Computed properties of SrCoGa (P4/nmm)

This crystal was derived from SrRhGa (P4/nmm) by replacing Rh by Co.

Structure relaxed by PBEsol in a DFT program. Relaxed separately: the hybrid HSE06.

Computing times, on virtual CPUs of a shared Intel Xeon server
Method | k-points | One run
PBEsol | 8×8×5 | 67 s on 1 CPU
r2SCAN | 8×8×5 | 77 s on 1 CPU
HSE06 | 7×7×4 | 98 s on 4 CPUs
HISS | 7×7×4 | 2 min on 4 CPUs
PBEsol+DMFT (w2dynamics) | 8×8×6 | not given
One run is the wall time to compute the 6-atom cell from scratch, at fixed geometry with those k-points, plus any analysis of its bands, orbitals and charges, which differs between methods. DMFT's k-points and times are for primitive cells, which can have fewer atoms, and one run covers its bands and all the iterations of its loop.

The properties listed below are for a state with no moment on Co. The plasma energy is the unscreened one, from the bands' slopes on the Fermi surface, which was sampled on a fine grid of its own, and not on the k-mesh. It is not the plasmon's energy, which is shifted by transitions between bands. Among metals that have been measured, Drude fits to optical data mostly come within 10% of such values for simple and noble metals. They are up to about 40% lower for transition metals and their compounds, and lower still for strongly correlated ones. The mean over directions is a root mean square. The product ρλ of resistivity and mean free path follows from the Fermi surface alone, which was sampled on a fine grid of its own, and not on the k-mesh. It assumes one mean free path λ for all electrons, and gives neither ρ nor λ by itself. The smaller it is, the less resistivity a thin film's or wire's surfaces add. As a guide to real films it is rough: among metals that have been measured, fits to resistivity against thickness match it for some, and are larger for most, at times tenfold. The mean over directions is a harmonic one, and can be far from the value in any one direction: here the values in the basal plane and along c differ by a factor of up to 1.7. HSE06 tends to make a metal's bands too wide and its moments too large, so a GGA is often nearer to measurement.

The crystal is tetragonal (P4/nmm). Its primitive cell in fractional coordinates:
a, b, c = 4.208, 4.208, 7.465 Å; α, β, γ = 90°, 90°, 90°
Ga 0.5 0 0.8516
Ga 0 0.5 0.1484
Sr 0.5 0 0.3037
Sr 0 0.5 0.6963
Co 0 0 0
Co 0.5 0.5 0

Formation energy (eV/atom): PBEsol gives −0.232, HSE06 gives −0.047
Volume per atom (Å³): PBEsol gives 22.03, HSE06 gives 23.28
Drude plasma energy (mean over directions), in eV: PBEsol gives 1.80
Resistivity times mean free path, ρλ (mean over directions), in 10⁻¹⁶ Ω m²: PBEsol gives 45.0

It has no band gap in PBEsol. It has none in HSE06 or HISS either. r2SCAN in a DFT program disagrees on the resistivity times mean free path, ρλ (mean over directions), giving 57.7 × 10⁻¹⁶ Ω m². Dynamical mean-field theory (PBEsol+DMFT in w2dynamics; U = 7.3 eV and J = 0.88 eV on Co d) describes the paramagnet at 600 K. Such results depend on U and J. The paramagnet is a Fermi liquid. It has a mass enhancement of 1.3 and no large unscreened d moment.

At 0 K, PBEsol finds no imaginary vibration in a supercell of 108 atoms.